Crystal record: SrMnF5 (P212121)

The starting structure is that of BaAlF5 (P212121), with Al replaced by Mn, and Ba replaced by Sr.

Method
VASP relaxed the atoms and the lattice in PBE+U, with PBE PAW potentials (F, Mn_pv, Sr_sv), a 520 eV cutoff, Gaussian smearing of 0.05 eV, U = 3.9 eV on Mn d and 4×4×2 k-points along the computed cell's own vectors. r2SCAN was run once at that geometry, with no U, from the same starting spins. The spins are collinear and spin–orbit coupling is left out, so no moment has an orbital part. An atom's moment is the part within a sphere round it, so the atoms' moments needn't add up to the cell's. In a test, such moments on V to Ni lay typically 0.2 to 0.4 μB from measured ordered moments. In a test, a search of spin orders like the one below ended with antiparallel spins for three in four known antiferromagnets, and with parallel ones for seven in eight ferromagnets.

Computing times, on virtual CPUs of a shared Intel Xeon server
Method | k-points | Work | Runs | Total CPU time
PBE+U (VASP) | 4×4×2 | 1 cell of 28 atoms, relaxed | 4 | 4.8 h
r2SCAN (VASP) | 4×4×2 | 1 cell of 28 atoms, fixed geometry | 1 | 3.1 h
A total includes any relaxation, mostly from another method's geometry, and further runs for band edges, spin states, other properties or references, whose cells and meshes can differ.

The atoms moved far, or the cell changed much in shape, as it relaxed. So its bonds may not be those of the starting structure. The PBE+U formation energy is against the pure elements, each relaxed by the same method but with no U on Mn. It includes the fitted corrections of Wang et al. (2021) that the Materials Project uses: −0.462 eV for each F and −1.668 eV for each Mn. In a test on known compounds, such values lay typically 0.05 eV per atom from measured enthalpies, and over 0.18 in one case of ten. It doesn't show whether the crystal is stable against other compounds.

Results
Net spin moment of the 28-atom cell: PBE+U gives 16.00 μB, r2SCAN gives 16.00 μB
Formation energy: PBE+U gives −3.423 eV/atom
Volume: PBE+U gives 15.25 Å³ per atom

In PBE+U the state given has parallel spins, and a gap at the computed k-points. Its spins started with sizes of 5 μB on Mn. The crystal was first relaxed from a start with parallel spins, and two other patterns of signs were then tried at that geometry. The first state is the one given. The nearest other had antiparallel spins that cancel, and lay within 1 meV per atom of Mn of it, above or below. So small a difference leaves the true order open. The relaxation kept the symmetry of the atoms and their starting spins. Any distortions of under 0.02 Å were then averaged out.

Structure
The crystal is orthorhombic, P212121 (No. 19), with a = 5.298 Å, b = 5.609 Å, c = 14.368 Å. These and the sites are of the conventional cell, and the computed one has 28 atoms.

Element | Site | Position | Spin moment in PBE+U (μB) | Spin moment in r2SCAN (μB)
F | 4a | 0.1315, 0.1210, 0.0223 | 0.02 | 0.04
F | 4a | 0.0166, 0.2632, 0.1996 | 0.00 | 0.01
F | 4a | 0.0043, 0.1131, 0.4308 | 0.00 | 0.02
F | 4a | 0.4358, 0.0121, 0.3180 | 0.05 | 0.06
F | 4a | 0.6557, 0.0478, 0.1127 | 0.00 | 0.01
Mn | 4a | 0.8171, 0.3356, 0.0911 | 3.83 | 3.75
Sr | 4a | 0.2272, 0.1399, 0.6644 | 0.00 | 0.00